Relaxed structures from a DFT study of Mo on Pb's site in Pb2ZrTiO6 (R3m)

They can include metastable forms and reference structures, such as a clean host or a free molecule. Learned potentials proposed many of the starting structures, and made any amorphous part.

A periodic cell (MoO36Pb11Ti6Zr6, charge +4), relaxed in r2SCAN:
60
Lattice="5.7339 -6.621 -4.7477 -2.867 8.2762 -4.7477 5.7339 6.621 4.7477" pbc="T T T"
O 4.119 2.314 -7.71
Ti 2.853 1.739 -6.089
O 4.273 0.768 -5.385
O 4.25 5.776 -5.258
O 7.088 5.644 -5.223
O 1.407 5.711 -5.222
O 5.724 -1.873 -5.074
O 2.767 3.215 -5.107
Pb 0.074 3.413 -4.931
Pb 5.784 3.371 -4.795
Mo 5.756 -5.656 -4.432
Zr 8.593 4.759 -4.025
Zr 5.686 0.005 -3.946
Zr 2.912 4.944 -3.826
O 7.361 8.905 -2.981
O 5.872 1.77 -2.875
O 2.844 6.73 -2.871
O 7.203 -0.879 -2.811
O 4.43 4.13 -2.774
O 4.285 -0.878 -2.735
O 1.338 4.188 -2.694
O 7.114 4.282 -2.732
O 4.204 9.068 -2.658
Pb 0.22 6.733 -2.581
O 1.423 8.964 -2.65
Pb 5.742 -2.925 -2.519
Pb 8.389 1.471 -2.475
Pb 2.86 1.433 -2.377
Pb 5.681 6.453 -2.445
Ti -0.048 3.462 -1.664
Ti 5.729 3.324 -1.467
Ti 2.907 8.196 -1.474
Ti 2.863 -1.685 -1.437
Ti 8.625 -1.675 -1.425
O 7.212 7.33 -0.657
O 1.465 7.227 -0.557
O 2.989 -0.081 -0.476
O 8.412 -0.055 -0.493
O 4.33 2.432 -0.508
O 7.233 2.506 -0.52
O 4.277 7.296 -0.52
O 4.37 12.208 -0.508
O 1.318 2.161 -0.399
O 10.207 2.151 -0.392
O 5.774 4.895 -0.431
O 2.779 9.706 -0.266
Pb 5.756 -0.14 -0.162
Pb 8.48 4.896 -0.077
Pb 2.832 5.028 -0.035
Zr 8.434 1.617 0.92
Zr 3.052 1.687 0.941
Zr 5.701 6.69 0.936
O 5.818 8.451 1.85
O 8.67 3.35 1.905
O 4.214 5.676 1.923
O 7.276 5.698 1.893
O 2.803 3.363 1.959
O 4.311 10.812 2.09
Pb 5.744 3.657 2.21
O 5.753 6.204 4.13

A periodic cell (MoO36Pb11Ti6Zr6), relaxed in r2SCAN:
60
Lattice="5.7339 -6.621 -4.7477 -2.867 8.2762 -4.7477 5.7339 6.621 4.7477" pbc="T T T"
O 4.197 2.325 -7.907
Ti 2.832 1.671 -6.29
O 4.368 0.748 -5.514
O 3.103 3.251 -5.31
O 7.052 5.671 -5.325
O 1.399 5.771 -5.283
O 4.256 5.833 -5.304
O 5.704 -1.761 -5.193
Pb 3.071 -1.79 -5.006
Pb 5.628 3.355 -4.803
Mo -1.729 7.653 -4.78
Zr 5.663 0.041 -3.928
Zr 8.525 4.901 -3.909
Zr 2.846 4.977 -3.898
O 8.63 6.843 -3.22
O 4.051 -0.796 -2.957
O 5.578 1.783 -2.883
O 1.379 4.04 -2.85
O 2.952 6.735 -2.863
O 4.2 9.154 -2.877
O 7.066 -0.895 -2.809
O 7.088 4.105 -2.764
O 4.413 4.21 -2.842
O -1.347 4.309 -2.807
O 1.494 9.09 -2.718
Pb -0.005 6.493 -2.594
O 7.142 9.099 -2.586
Pb 5.903 -3.13 -2.538
Pb 8.675 1.553 -2.466
Pb 2.966 1.713 -2.458
Pb 5.658 6.585 -2.4
Ti 2.888 -1.653 -1.501
Ti 8.658 -1.666 -1.487
Ti 0.062 3.252 -1.504
Ti 5.773 3.331 -1.457
Ti 2.849 8.227 -1.484
O 3.012 0.133 -0.554
O 1.425 2.456 -0.592
O 9.946 2.551 -0.57
O 4.389 7.432 -0.585
O 4.215 12.285 -0.597
O 8.513 -0.004 -0.515
O 7.081 2.415 -0.534
O 4.268 2.579 -0.537
O 2.984 9.861 -0.486
O 5.792 4.955 -0.412
O 1.564 7.388 -0.434
O 7.307 7.371 -0.439
Pb 5.951 0.014 -0.105
Pb 2.791 5.035 -0.056
Pb 5.627 9.883 -0.081
Zr 8.745 1.617 0.884
Zr 2.968 1.698 0.892
Zr 5.767 6.599 0.958
O 8.408 3.476 1.792
O 4.049 5.843 1.848
O 5.51 8.452 1.816
O 2.682 3.43 1.898
Pb 5.955 3.108 2.164
O 6.859 6.025 2.568

A periodic cell (MoO36Pb11Ti6Zr6, atomic moments summing to 1.7 μB), relaxed in r2SCAN:
60
Lattice="5.7339 -6.621 -4.7477 -2.867 8.2762 -4.7477 5.7339 6.621 4.7477" pbc="T T T"
O 4.164 2.381 -7.871
Ti 2.828 1.662 -6.301
O 4.367 0.777 -5.482
O 5.704 -1.695 -5.274
O 3.091 3.266 -5.309
O 7.063 5.673 -5.331
O 1.417 5.767 -5.322
O 4.269 5.826 -5.307
Pb 3.057 -1.787 -5.033
Pb 5.625 3.355 -4.806
Mo -1.727 7.652 -4.768
Zr 5.674 0.037 -3.897
Zr 8.523 4.93 -3.911
Zr 2.844 4.971 -3.912
O 8.608 6.835 -3.128
O 4.039 -0.801 -2.992
O 5.585 1.78 -2.868
O 1.346 4.089 -2.86
O 2.926 6.737 -2.881
O 4.195 9.152 -2.865
O 7.078 -0.9 -2.808
O 7.073 4.117 -2.774
O 4.399 4.206 -2.836
O 1.5 9.105 -2.731
O 7.129 9.118 -2.578
Pb 5.938 -3.211 -2.534
Pb 8.681 1.57 -2.465
Pb 2.981 1.709 -2.458
Pb 0.034 6.43 -2.445
Pb 5.664 6.579 -2.395
Ti 2.917 -1.679 -1.551
Ti 8.66 -1.66 -1.493
Ti 0.057 3.24 -1.519
Ti 5.776 3.331 -1.458
Ti 2.846 8.235 -1.493
O 3.029 0.124 -0.575
O 1.44 2.505 -0.596
O 9.969 2.553 -0.555
O 4.367 7.425 -0.578
O 4.247 12.261 -0.59
O 8.517 -0.002 -0.516
O 7.093 2.421 -0.545
O 4.273 2.6 -0.531
O 1.517 7.359 -0.497
O 2.953 9.843 -0.471
O 5.797 4.962 -0.408
O 7.301 7.372 -0.433
Pb 5.931 0.003 -0.093
Pb 2.836 5.01 -0.056
Pb 5.602 9.903 -0.087
Zr 8.729 1.617 0.883
Zr 2.955 1.676 0.879
Zr 5.781 6.601 0.965
O 8.399 3.485 1.765
O 5.534 8.453 1.828
O 2.707 3.43 1.889
O 4.06 5.849 1.856
O 4.356 10.885 1.944
Pb 5.931 3.122 2.179
O 6.871 5.998 2.559

A periodic cell (MoO36Pb11Ti6Zr6, charge -2, atomic moments summing to 1.8 μB), relaxed in r2SCAN:
60
Lattice="5.7339 -6.621 -4.7477 -2.867 8.2762 -4.7477 5.7339 6.621 4.7477" pbc="T T T"
O 4.077 2.62 -7.586
Ti 2.906 1.667 -6.352
O 4.299 0.782 -5.371
O 4.198 5.819 -5.347
O 2.791 3.278 -5.199
O 6.98 5.659 -5.227
O 1.315 5.802 -5.215
O 5.817 -1.791 -5.134
Pb 0.275 3.151 -4.968
Pb 5.864 3.409 -4.834
Mo -1.726 7.625 -4.252
Zr 5.662 0.043 -3.917
Zr 2.918 4.942 -3.895
Zr 8.685 4.951 -3.918
O 4.231 -0.929 -2.867
O 7.166 -0.873 -2.851
O 7.185 3.958 -2.914
O 4.472 4.15 -2.864
O 8.378 6.73 -2.856
O 2.923 6.762 -2.872
O 4.134 9.19 -2.924
O 5.734 1.725 -2.811
O 1.431 4.079 -2.814
O -1.303 4.202 -2.783
O 1.415 9.042 -2.77
Pb 5.887 -3.133 -2.564
Pb 2.597 1.622 -2.573
O 7.051 9.072 -2.617
Pb 8.407 1.717 -2.507
Pb 0.195 6.487 -2.547
Pb 5.859 6.682 -2.445
Ti 2.869 -1.659 -1.532
Ti 8.668 -1.655 -1.51
Ti -0.024 3.283 -1.497
Ti 5.68 3.305 -1.501
Ti 2.883 8.259 -1.495
O 2.813 0.095 -0.654
O 4.139 12.465 -0.688
O 1.496 2.541 -0.595
O 7.163 2.477 -0.587
O 10.019 2.476 -0.573
O 5.849 4.986 -0.566
O 4.368 7.512 -0.581
O 2.885 9.964 -0.591
O 8.435 -0.04 -0.501
O 7.161 7.476 -0.475
O 4.352 2.571 -0.449
O 1.57 7.512 -0.387
Pb 5.912 -0.02 -0.094
Pb 2.648 4.89 -0.083
Pb 8.501 5.003 -0.077
Zr 2.876 1.638 0.836
Zr 8.721 1.63 0.813
Zr 5.657 6.591 0.891
O 8.457 3.406 1.837
O 7.277 5.825 1.83
O 2.705 3.432 1.87
O 4.174 5.738 1.948
O 5.817 8.38 1.871
Pb 5.901 3.111 2.147

A periodic cell (MoO36Pb11Ti6Zr6, charge -4), relaxed in r2SCAN:
60
Lattice="5.7339 -6.621 -4.7477 -2.867 8.2762 -4.7477 5.7339 6.621 4.7477" pbc="T T T"
O 3.951 2.742 -7.678
Ti 2.979 1.597 -6.441
O 4.282 0.794 -5.302
O 6.967 5.609 -5.254
O 4.195 5.826 -5.329
O 2.813 3.333 -5.233
O 1.341 5.811 -5.21
O 5.794 -1.803 -5.116
Pb 0.333 3.067 -5.067
Pb 5.853 3.422 -4.807
Mo -1.727 7.624 -4.209
Zr 5.706 0.032 -3.9
Zr 2.871 4.946 -3.88
O 7.179 3.96 -2.934
O 4.451 4.153 -2.857
O 2.989 6.792 -2.873
O 8.223 6.755 -2.916
O 4.137 9.215 -2.934
O 4.226 -0.868 -2.836
O 7.193 -0.867 -2.83
O 5.7 1.736 -2.806
O 1.409 4.047 -2.813
O 1.463 9.12 -2.717
Pb 2.64 1.583 -2.62
Pb 0.108 6.573 -2.622
O 7.016 9.104 -2.572
Pb 5.866 -3.256 -2.51
Pb 8.539 1.909 -2.547
Pb 5.826 6.62 -2.465
Ti 8.663 -1.661 -1.516
Ti 2.847 -1.644 -1.455
Ti 0.017 3.284 -1.498
Ti 5.679 3.278 -1.502
Ti 2.875 8.275 -1.482
O 4.028 12.545 -0.773
O 2.696 0.162 -0.744
O 7.191 2.482 -0.606
O 1.54 2.6 -0.586
O 5.826 4.977 -0.582
O 4.388 7.545 -0.565
O 2.954 9.983 -0.589
O 10.071 2.424 -0.536
O 7.153 7.488 -0.473
O 8.445 -0.091 -0.434
O 4.366 2.54 -0.44
O 1.593 7.581 -0.33
Pb 5.996 -0.075 -0.116
Pb 2.649 4.804 -0.07
Pb 8.569 5.006 -0.001
Zr 2.865 1.542 0.843
Zr 8.723 1.642 0.82
Zr 3.015 11.631 0.816
Zr 5.659 6.574 0.883
O 7.293 5.81 1.783
O 2.673 3.41 1.866
O 8.474 3.409 1.86
O 5.841 8.32 1.918
O 4.197 5.697 1.96
O 4.335 10.654 1.991
Pb 5.853 3.104 2.144

A periodic cell (MoO36Pb11Ti6Zr6, charge -3, atomic moments summing to 0.9 μB), relaxed in r2SCAN:
60
Lattice="5.7339 -6.621 -4.7477 -2.867 8.2762 -4.7477 5.7339 6.621 4.7477" pbc="T T T"
O 3.984 2.659 -7.585
Ti 2.885 1.656 -6.344
O 4.306 0.79 -5.371
O 6.997 5.649 -5.251
O 4.195 5.812 -5.326
O 2.788 3.317 -5.19
O 1.314 5.831 -5.208
O 5.802 -1.809 -5.126
Pb 0.26 3.101 -5.008
Pb 5.876 3.434 -4.809
Mo -1.717 7.618 -4.218
Zr 5.713 0.045 -3.919
Zr 2.875 4.949 -3.875
O 4.228 -0.898 -2.894
O 7.189 3.984 -2.928
O 2.969 6.793 -2.872
O 4.132 9.223 -2.937
O 7.168 -0.883 -2.829
O 5.694 1.74 -2.819
O 1.404 4.065 -2.797
O 4.453 4.169 -2.849
O 8.303 6.787 -2.838
O 1.46 9.122 -2.709
Pb 2.595 1.581 -2.607
Pb 8.514 1.921 -2.56
Pb 0.147 6.547 -2.559
O 7.006 9.118 -2.561
Pb 5.91 -3.234 -2.54
Pb 5.813 6.624 -2.456
Ti 2.886 -1.667 -1.579
Ti 8.662 -1.657 -1.517
Ti 0 3.275 -1.493
Ti 5.668 3.277 -1.502
Ti 2.881 8.292 -1.489
O 4.15 12.509 -0.757
O 2.78 0.073 -0.723
O 10.046 2.43 -0.553
O 1.514 2.536 -0.581
O 7.183 2.486 -0.612
O 5.829 4.989 -0.584
O 4.401 7.544 -0.585
O 2.96 9.992 -0.577
O 8.437 -0.091 -0.445
O 4.356 2.542 -0.438
O 7.166 7.503 -0.436
O 1.6 7.566 -0.347
Pb 5.974 -0.06 -0.128
Pb 2.646 4.784 -0.068
Pb 8.534 5.01 -0.079
Zr 2.851 1.523 0.847
Zr 8.72 1.624 0.807
Zr 3.015 11.666 0.813
Zr 5.644 6.575 0.885
O 8.487 3.422 1.808
O 7.287 5.816 1.778
O 2.668 3.393 1.873
O 4.177 5.702 1.947
O 5.82 8.334 1.905
O 4.349 10.686 1.991
Pb 5.846 3.089 2.134

A periodic cell (MoO36Pb11Ti6Zr6, charge -1, atomic moments summing to 2.6 μB), relaxed in r2SCAN:
60
Lattice="5.7339 -6.621 -4.7477 -2.867 8.2762 -4.7477 5.7339 6.621 4.7477" pbc="T T T"
O 4.12 2.568 -7.558
Ti 2.899 1.675 -6.299
O 4.223 5.812 -5.352
O 5.805 -1.667 -5.305
O 4.26 0.832 -5.293
O 1.346 5.779 -5.278
O 2.765 3.28 -5.203
O 7.019 5.693 -5.229
Pb 0.214 3.291 -4.89
Pb 5.848 3.349 -4.835
Mo -1.705 7.598 -4.246
Zr 5.655 0.031 -3.912
Zr 2.962 4.948 -3.919
Zr 8.638 4.929 -3.907
O 4.235 -0.962 -2.888
O 7.178 -0.896 -2.888
O 0.144 1.789 -2.879
O 7.143 3.993 -2.879
O 4.439 4.105 -2.855
O 1.365 4.197 -2.861
O 2.805 6.736 -2.878
O 4.144 9.13 -2.901
O 5.793 1.722 -2.829
O 8.458 6.697 -2.809
O 1.458 9.094 -2.832
O 7.071 9.022 -2.662
Pb 5.861 -3.135 -2.527
Pb 2.638 1.619 -2.541
Pb 8.372 1.699 -2.49
Pb 0.349 6.422 -2.466
Pb 5.909 6.75 -2.449
Ti 2.866 -1.68 -1.558
Ti 8.683 -1.64 -1.501
Ti -0.048 3.27 -1.512
Ti 5.685 3.332 -1.493
Ti 2.901 8.28 -1.519
O 2.837 0.073 -0.622
O 7.154 2.467 -0.571
O 1.489 2.585 -0.596
O 4.318 7.491 -0.566
O 2.811 9.923 -0.571
O 4.195 12.407 -0.628
O 8.444 -0.017 -0.529
O 10.04 2.508 -0.535
O 4.347 2.554 -0.471
O 5.824 4.968 -0.526
O 1.47 7.442 -0.54
O 7.156 7.432 -0.497
Pb 5.838 0.034 -0.088
Pb 8.485 5.014 -0.093
Pb 2.739 4.917 -0.046
Zr 8.712 1.632 0.829
Zr 2.864 1.666 0.834
Zr 5.672 6.617 0.885
O 8.443 3.395 1.84
O 2.755 3.435 1.879
O 4.189 5.746 1.942
O 7.272 5.832 1.859
O 4.394 10.719 1.908
Pb 5.854 3.132 2.158

A periodic cell (MoO36Pb11Ti6Zr6, charge +1, atomic moments summing to 0.9 μB), relaxed in r2SCAN:
60
Lattice="5.7339 -6.621 -4.7477 -2.867 8.2762 -4.7477 5.7339 6.621 4.7477" pbc="T T T"
O 4.219 2.297 -7.931
Ti 2.826 1.659 -6.294
O 4.358 0.744 -5.487
O 5.729 -1.711 -5.259
O 3.109 3.245 -5.312
O 7.096 5.71 -5.337
O 1.424 5.765 -5.321
O 4.281 5.822 -5.294
Mo -1.776 7.698 -4.861
Pb 5.614 3.352 -4.807
Zr 5.663 0.04 -3.893
Zr 8.52 4.903 -3.905
Zr 2.847 4.978 -3.903
O 8.69 6.847 -3.233
O 4.024 -0.798 -2.962
O 5.592 1.79 -2.879
O 2.94 6.735 -2.861
O 4.216 9.143 -2.866
O 7.059 -0.906 -2.8
O 1.371 4.057 -2.849
O 4.395 4.195 -2.837
O 7.077 4.138 -2.748
O 1.53 9.136 -2.715
O 7.17 9.1 -2.608
Pb 5.943 -3.176 -2.538
Pb 8.667 1.564 -2.463
Pb 2.978 1.752 -2.466
Pb -0.007 6.423 -2.451
Pb 5.633 6.578 -2.423
Ti 2.943 -1.684 -1.529
Ti 8.667 -1.657 -1.488
Ti 0.05 3.228 -1.517
Ti 5.775 3.334 -1.452
Ti 2.838 8.234 -1.498
O 1.405 2.412 -0.601
O 4.258 2.559 -0.551
O 9.955 2.561 -0.557
O 4.37 7.425 -0.573
O 8.516 0.006 -0.515
O 3.001 0.063 -0.513
O 7.078 2.426 -0.52
O 1.524 7.377 -0.478
O 7.298 7.365 -0.456
O 3.001 9.874 -0.486
O 4.277 12.334 -0.537
O 5.774 4.951 -0.4
Pb 8.781 4.83 -0.28
Pb 5.963 0.013 -0.108
Pb 2.8 5.034 -0.064
Pb 5.616 9.898 -0.083
Zr 8.745 1.619 0.89
Zr 2.975 1.692 0.892
Zr 5.735 6.612 0.927
O 8.402 3.492 1.802
O 4.033 5.856 1.842
O 5.512 8.463 1.808
O 2.695 3.421 1.901
O 4.363 10.903 1.958
Pb 5.94 3.09 2.175
O 6.783 6.068 2.621

A periodic cell (MoO36Pb11Ti6Zr6, charge +1, atomic moments summing to 2.7 μB), relaxed in r2SCAN:
60
Lattice="5.7339 -6.621 -4.7477 -2.867 8.2762 -4.7477 5.7339 6.621 4.7477" pbc="T T T"
O 4.13 2.419 -7.888
Ti 2.804 1.649 -6.27
O 4.355 0.772 -5.482
O 1.435 5.778 -5.389
O 5.705 -1.688 -5.267
O 3.08 3.26 -5.293
O 7.093 5.683 -5.349
O 4.289 5.805 -5.303
Pb 5.598 3.341 -4.811
Mo -1.902 7.756 -4.753
Zr 5.712 0.041 -3.912
Zr 8.523 4.926 -3.911
Zr 2.846 4.972 -3.916
O 8.557 6.855 -3.125
O 4.046 -0.8 -2.957
O 5.597 1.78 -2.879
O 1.324 4.11 -2.874
O 2.923 6.742 -2.879
O 4.194 9.157 -2.872
O 7.087 -0.9 -2.804
O 7.067 4.144 -2.759
O 4.369 4.188 -2.825
O 1.502 9.125 -2.706
Pb 5.991 -3.269 -2.564
O 7.121 9.132 -2.56
Pb 8.704 1.556 -2.476
Pb 2.977 1.705 -2.462
Pb 0.015 6.422 -2.472
Pb 5.637 6.556 -2.413
Ti 2.993 -1.72 -1.66
Ti 8.66 -1.668 -1.491
Ti 0.068 3.243 -1.524
Ti 5.785 3.324 -1.459
Ti 2.855 8.239 -1.506
O 1.457 2.511 -0.606
O 4.368 7.446 -0.575
O 2.926 0.006 -0.508
O 8.525 -0.007 -0.506
O 7.109 2.441 -0.538
O 4.291 2.511 -0.545
O 9.988 2.554 -0.525
O 1.527 7.376 -0.488
O 3.002 9.891 -0.49
O 4.32 12.406 -0.492
Pb 8.82 4.811 -0.38
O 5.751 4.951 -0.408
O 7.288 7.378 -0.42
Pb 5.951 0.018 -0.109
Pb 2.849 5.018 -0.066
Pb 5.608 9.858 -0.11
Zr 8.728 1.595 0.879
Zr 2.976 1.667 0.876
Zr 5.785 6.586 0.97
O 8.418 3.49 1.815
O 5.536 8.453 1.832
O 2.736 3.421 1.882
O 4.058 5.859 1.86
O 4.31 10.897 2.007
Pb 5.91 3.136 2.216
O 6.886 5.966 2.547

A periodic cell (MoO36Pb11Ti6Zr6, charge +3, atomic moments summing to 0.9 μB), relaxed in r2SCAN:
60
Lattice="5.7339 -6.621 -4.7477 -2.867 8.2762 -4.7477 5.7339 6.621 4.7477" pbc="T T T"
O 4.135 2.307 -7.667
Ti 2.861 1.746 -6.105
O 4.277 0.746 -5.387
O 4.27 5.752 -5.261
O 7.083 5.618 -5.244
O 1.42 5.717 -5.239
O 5.741 -1.819 -5.121
O 2.779 3.208 -5.1
Pb 0.099 3.399 -4.858
Pb 5.776 3.407 -4.795
Mo 5.747 -5.734 -4.463
Zr 5.681 0.034 -3.924
Zr 2.902 4.947 -3.825
O 5.88 1.777 -2.866
O 2.84 6.718 -2.86
O 7.339 8.903 -2.93
O 4.278 -0.902 -2.766
O 7.195 -0.893 -2.821
O 4.423 4.12 -2.778
O 7.113 4.284 -2.753
O 1.336 4.152 -2.733
O 1.426 8.959 -2.69
O 4.185 9.059 -2.725
Pb 5.749 -2.931 -2.517
Pb 0.203 6.719 -2.541
Pb 2.784 1.499 -2.355
Pb 8.428 1.496 -2.443
Pb 5.698 6.46 -2.44
Ti -0.055 3.421 -1.593
Ti 5.724 3.308 -1.463
Ti 2.912 8.202 -1.488
Ti 2.874 -1.683 -1.442
Ti 8.625 -1.683 -1.436
O 7.222 7.302 -0.662
O 1.467 7.25 -0.556
O 2.971 -0.075 -0.497
O 8.429 -0.057 -0.513
O 4.33 2.423 -0.501
O 7.225 2.491 -0.524
O 4.292 7.311 -0.542
O 4.383 12.207 -0.506
O 1.329 2.235 -0.448
O 10.188 2.238 -0.425
O 5.767 4.889 -0.445
O 2.794 9.717 -0.299
Pb 5.755 -0.072 -0.103
Pb 8.506 4.91 -0.069
Pb 2.811 5.019 -0.033
Zr 2.881 11.373 0.718
Zr 8.502 1.616 0.917
Zr 2.984 1.669 0.935
Zr 5.704 6.664 0.919
O 5.822 8.424 1.831
O 2.797 3.362 1.944
O 8.643 3.351 1.901
O 4.201 5.664 1.896
O 7.27 5.678 1.88
O 4.317 10.773 2.068
Pb 5.768 3.628 2.198
O 5.736 6.136 4.095

A periodic cell (MoO36Pb11Ti6Zr6, charge +4), relaxed in r2SCAN:
60
Lattice="5.7339 -6.621 -4.7477 -2.867 8.2762 -4.7477 5.7339 6.621 4.7477" pbc="T T T"
O 4.12 2.44 -7.528
Pb 2.976 4.783 -7.231
Ti 2.901 1.556 -6.208
Pb 3.143 -1.628 -5.291
O 4.199 0.665 -5.3
O 2.732 3.281 -5.31
O 7.056 5.586 -5.257
O 4.293 5.663 -5.31
O 5.595 -1.752 -5.207
O 1.371 5.711 -5.203
Pb 0.29 3.168 -4.883
Pb 5.86 3.468 -4.915
Pb 3.118 8.1 -4.746
Zr 5.872 -0.119 -4.045
Zr 8.681 5.004 -3.971
Zr 2.985 4.804 -3.807
O 2.532 1.775 -3.027
O 7.294 -0.96 -2.87
O 2.765 6.63 -2.897
O 7.117 9.065 -2.853
O 4.072 -0.652 -2.762
O 5.431 1.576 -2.812
O 7.127 3.959 -2.791
O 1.253 4.196 -2.757
O 8.414 6.676 -2.828
O 4.231 8.945 -2.807
O 1.489 9.015 -2.827
O 4.463 4.114 -2.709
Pb 5.879 6.86 -2.693
Pb 8.701 1.848 -2.551
Pb 0.262 6.473 -2.631
Mo 3.752 1.131 -2.089
Ti 0.075 3.178 -1.554
Ti 8.598 -1.631 -1.535
Ti 5.86 3.435 -1.504
Ti 2.842 8.309 -1.536
Ti 2.954 -1.862 -1.436
O 2.831 0.06 -0.722
O 4.169 2.301 -0.659
O 7.049 2.299 -0.557
O 1.386 7.364 -0.599
O 7.029 7.447 -0.562
O 4.25 12.543 -0.569
O 9.955 2.41 -0.544
O 4.146 7.305 -0.482
O 2.799 9.83 -0.474
O 8.567 -0.16 -0.401
O 1.307 2.512 -0.365
O 5.772 4.781 -0.264
Pb 2.82 4.737 -0.179
Pb 11.261 0.114 -0.093
Zr 5.535 6.672 0.701
Zr 2.782 1.53 0.928
Zr 8.529 1.789 0.862
O 2.971 3.318 1.839
O 8.493 3.566 1.879
O 5.567 8.342 1.918
O 4.415 5.631 2.096
O 4.203 10.72 2.067
Pb 5.491 3.336 2.165

A periodic cell (MoO36Pb11Ti6Zr6, charge +2), relaxed in r2SCAN:
60
Lattice="5.7339 -6.621 -4.7477 -2.867 8.2762 -4.7477 5.7339 6.621 4.7477" pbc="T T T"
O 4.254 2.267 -7.616
Ti 2.934 1.661 -6.271
O 2.693 3.33 -5.381
O 5.676 -1.706 -5.287
O 4.233 0.759 -5.257
Pb 3.216 -1.66 -5.181
O 4.297 5.846 -5.221
O 7.192 5.941 -5.211
O 1.384 6.036 -5.093
Pb 5.923 3.163 -4.776
Pb 8.545 8.145 -4.773
Zr 2.895 4.989 -3.971
Zr 8.692 4.928 -3.904
Zr 5.684 0.032 -3.803
O 1.45 8.867 -2.96
O 7.196 -1.002 -2.854
O 2.657 1.186 -2.886
O 7.209 8.871 -2.921
O 4.267 -1.18 -2.846
O 5.817 1.727 -2.761
O 1.375 3.981 -2.837
O 6.969 4.142 -2.814
O 4.205 8.934 -2.794
O 4.126 3.881 -2.69
O 2.818 6.573 -2.687
O 8.49 6.588 -2.72
Pb 5.841 -3.122 -2.644
Pb 8.881 1.622 -2.623
Pb 0.165 6.634 -2.463
Pb 5.945 6.562 -2.517
O 5.799 11.301 -2.445
Mo 2.687 2.602 -2.003
Ti 2.901 -1.995 -1.658
Ti 0.044 3.246 -1.551
Ti 8.628 -1.631 -1.478
Ti 5.828 3.305 -1.473
Ti 2.924 8.252 -1.541
O 8.537 0.029 -0.587
O 4.141 2.41 -0.572
O 7.034 7.509 -0.574
O 5.605 4.968 -0.506
O 1.345 7.46 -0.503
O 2.684 9.926 -0.549
O 1.409 2.406 -0.392
O 9.972 2.535 -0.418
O 4.155 7.456 -0.359
O 4.337 12.511 -0.385
O 7.004 2.529 -0.299
Pb 5.927 9.695 -0.28
Pb 5.808 -0.026 -0.077
Pb 3.027 5.347 -0.104
Zr 8.621 1.583 0.8
Zr 5.969 6.559 0.944
Zr 2.873 1.759 1.023
O 4.237 5.721 1.902
O 7.2 5.406 1.996
O 5.545 8.262 2.015
O 4.248 10.622 2.039
O 2.933 3.308 2.136
Pb 5.695 3.411 2.245

A periodic cell (MoO36Pb11Ti6Zr6, charge +2, atomic moments summing to 1.8 μB), relaxed in r2SCAN:
60
Lattice="5.7339 -6.621 -4.7477 -2.867 8.2762 -4.7477 5.7339 6.621 4.7477" pbc="T T T"
O 4.142 2.374 -7.653
Ti 2.895 1.668 -6.267
O 2.666 3.34 -5.366
O 5.735 -1.676 -5.318
O 7.176 5.799 -5.282
O 1.499 5.993 -5.273
O 4.182 0.789 -5.231
Pb 5.923 3.484 -5.1
O 4.396 5.757 -5.126
Pb 3.075 -1.536 -5.033
Pb 0.138 3.249 -4.982
Pb 2.814 8.193 -4.804
Zr 5.748 0.023 -3.893
Zr 2.849 4.935 -3.924
Zr 8.677 4.999 -3.922
O 4.265 -1.093 -3
O 6.884 4.039 -2.975
O 1.103 4.212 -3.017
O 1.404 8.916 -2.889
O 7.155 8.915 -2.897
O 7.201 -0.932 -2.79
O 4.193 9.005 -2.83
O 2.767 6.609 -2.735
O 8.444 6.607 -2.738
Pb 5.565 -3.177 -2.565
O 5.293 1.572 -2.578
Pb 8.889 1.727 -2.563
O 3.912 3.756 -2.607
Pb 5.912 6.73 -2.566
Pb 0.19 6.615 -2.529
Mo 3.436 1.931 -1.926
Ti 2.852 -1.667 -1.603
Ti 0.074 3.336 -1.591
Ti 8.531 -1.612 -1.52
Ti 5.905 3.395 -1.497
Ti 2.909 8.281 -1.509
O 3.096 0.237 -0.889
O 1.758 2.566 -0.884
O 8.673 -0.004 -0.552
O 7.25 2.6 -0.552
O 5.669 4.998 -0.601
O 2.704 9.945 -0.576
O 1.379 7.485 -0.479
O 7.083 7.524 -0.543
O 10.22 2.421 -0.423
O 4.176 7.449 -0.433
O 4.391 12.51 -0.418
O 4.414 2.536 -0.336
Pb 3 5.145 -0.178
Pb 11.284 0.038 -0.129
Zr 2.806 1.656 0.929
Zr 8.563 1.679 0.864
Zr 5.833 6.625 0.868
O 7.237 5.608 1.885
O 4.259 5.657 1.882
O 5.625 8.337 1.928
O 4.166 10.588 2.046
O 2.907 3.282 2.052
O 8.705 3.263 2.11
Pb 5.605 3.475 2.22
